Relaxed structures: MnS2

Films of MnS2 with (001) faces were cut to different thicknesses. Each has the bulk's composition, and bare surfaces. The in-plane lattice was held at the bulk's, and all atoms relaxed.

The (001) surface of MnS2 (Pa-3), 8.2 Å film, spin-polarized, relaxed in PBEsol (VASP) (doubtful):
18
Lattice="5.4371 0 0 0 5.4371 0 0 0 19.7363" pbc="T T F"
S 4.776 0.904 6.422
S 3.379 3.623 6.422
Mn 2.794 0.162 7.218
Mn 5.362 2.88 7.218
S 2.075 2.247 7.69
S 0.644 4.966 7.69
S 4.747 2.031 9.358
S 3.409 4.749 9.358
Mn 0 0 9.868
Mn 2.719 2.719 9.868
S 2.028 0.688 10.379
S 0.69 3.406 10.379
S 4.794 0.471 12.046
S 3.362 3.19 12.046
Mn 0.075 2.557 12.518
Mn 2.643 5.275 12.518
S 2.058 1.815 13.315
S 0.661 4.533 13.315
